Relaxed structures: MgMn2O4

The amount of N in MgMn2O4 was varied, by putting it in place of one O atom in cells of 28 and 14 atoms. In each cell the atoms and the lattice relaxed.

MgMn2O4 (I41/a), spin-polarized, not the ground state, relaxed in r2SCAN (VASP):
{"group": "I4_1/a", "origin": 2, "cell": {"a": 6.049, "c": 8.248}, "sites": [["Mg", "4a", 0, 0.25, 0.125], ["Mn", "8d", 0, 0, 0.5], ["O", "16f", 0.0355, 0.4872, 0.7325]]}

MgMn2O4 (I41/a), spin-polarized, not the ground state, relaxed in PBEsol (VASP):
{"group": "I4_1/a", "origin": 2, "cell": {"a": 6.031, "c": 8.256}, "sites": [["Mg", "4a", 0, 0.25, 0.125], ["Mn", "8d", 0, 0, 0.5], ["O", "16f", 0.0393, 0.488, 0.7308]]}

N substituting for O in MgMn2O4 (I41/a), 6.25% N, spin-polarized, not the ground state, relaxed in r2SCAN (VASP):
28
Lattice="-6.0385 -0.0408 0.0396 -0.0408 -6.023 -0.0122 -0.0538 0.0167 8.2432" pbc="T T T"
O -1.616 -3.258 0.9
O -4.373 -2.975 0.94
Mn -3.02 -4.586 1.046
Mn -3.014 -1.502 1.054
O -4.512 -5.808 1.187
N -1.756 -0.038 1.153
Mg -6.026 -3.076 2.084
O -2.925 -4.554 2.942
O -3.262 -1.419 2.984
Mn -1.594 -5.993 3.058
Mn -4.566 -0.024 3.127
O -0.227 -1.428 3.191
O -5.903 -4.632 3.277
Mg -3.081 -2.995 4.147
O -1.499 -5.807 5.014
O -4.647 -0.257 5.047
Mn -0.067 -4.508 5.144
Mn -0.048 -1.494 5.141
O -4.657 -3.255 5.331
O -1.482 -2.775 5.296
Mg -3.04 -0.034 6.192
O -0.259 -4.411 7.053
O -5.879 -1.625 7.136
Mn -4.571 -3.059 7.249
Mn -1.567 -3.007 7.216
O -3.267 -4.489 7.385
O -2.881 -1.618 7.36
Mg -0.113 -5.983 8.215

N substituting for O in MgMn2O4 (I41/a), 6.25% N, spin-polarized, not the ground state, relaxed in PBEsol (VASP):
28
Lattice="-6.0166 -0.0374 0.046 -0.0374 -5.9984 -0.0107 -0.0624 0.0147 8.2377" pbc="T T T"
O -1.6 -3.252 0.886
O -4.345 -2.951 0.946
Mn -3.005 -4.567 1.05
Mn -2.998 -1.486 1.056
O -4.503 -5.774 1.21
N -1.755 -0.037 1.164
Mg -6.003 -3.065 2.084
O -2.896 -4.532 2.945
O -3.238 -1.393 2.98
Mn -1.591 -5.97 3.05
Mn -4.556 -0.022 3.127
O -0.253 -1.428 3.198
O -5.896 -4.627 3.284
Mg -3.071 -2.976 4.152
O -1.499 -5.775 5.002
O -4.633 -0.274 5.031
Mn -0.076 -4.493 5.142
Mn -0.054 -1.49 5.138
O -4.646 -3.259 5.337
O -1.486 -2.746 5.311
Mg -3.038 -0.034 6.188
O -0.271 -4.395 7.04
O -5.838 -1.615 7.126
Mn -1.565 -2.995 7.217
Mn -4.557 -3.048 7.254
O -3.279 -4.475 7.39
O -2.868 -1.611 7.372
Mg -0.123 -5.964 8.215

N substituting for O in MgMn2O4 (I41/a), 12.5% N, spin-polarized, not the ground state, relaxed in r2SCAN (VASP) (doubtful: the cell's symmetry or starting geometry may have kept it from a lower structure):
14
Lattice="-3.0306 2.9391 4.2222 2.9262 -2.925 4.1364 3.0816 2.9747 -4.214" pbc="T T T"
Mn 1.536 2.965 -1.101
O 2.888 1.529 -0.962
Mg -0.002 0.034 0.025
O 1.709 3.013 0.922
Mn 3.029 1.473 1.009
N 4.268 0 1.119
O 1.567 0.079 1.198
Mg 0.042 2.927 2.04
O 3.109 1.473 2.98
O 2.902 -1.255 3.085
Mn 1.454 0.02 3.123
O 0.009 1.298 3.157
O 1.347 -0.04 5.049
Mn -0.038 1.511 5.233

N substituting for O in MgMn2O4 (I41/a), 12.5% N, spin-polarized, not the ground state, relaxed in PBEsol (VASP) (doubtful):
14
Lattice="-2.9579 2.8233 4.089 2.8847 -2.8835 4.0778 3.0463 2.9715 -4.1327" pbc="T T T"
Mn 1.529 2.921 -1.108
O 2.844 1.537 -0.925
Mg 0.036 0.044 0.005
O 1.662 2.957 0.915
Mn 3.008 1.442 0.984
N 4.262 0.015 1.074
O 1.646 0.067 1.134
Mg 0.028 2.838 1.987
O 3.103 1.421 2.888
O 2.939 -1.225 2.962
Mn 1.441 0.003 3.062
O -0.05 1.235 3.146
O 1.253 -0.067 4.987
Mn 0.006 1.453 5.102
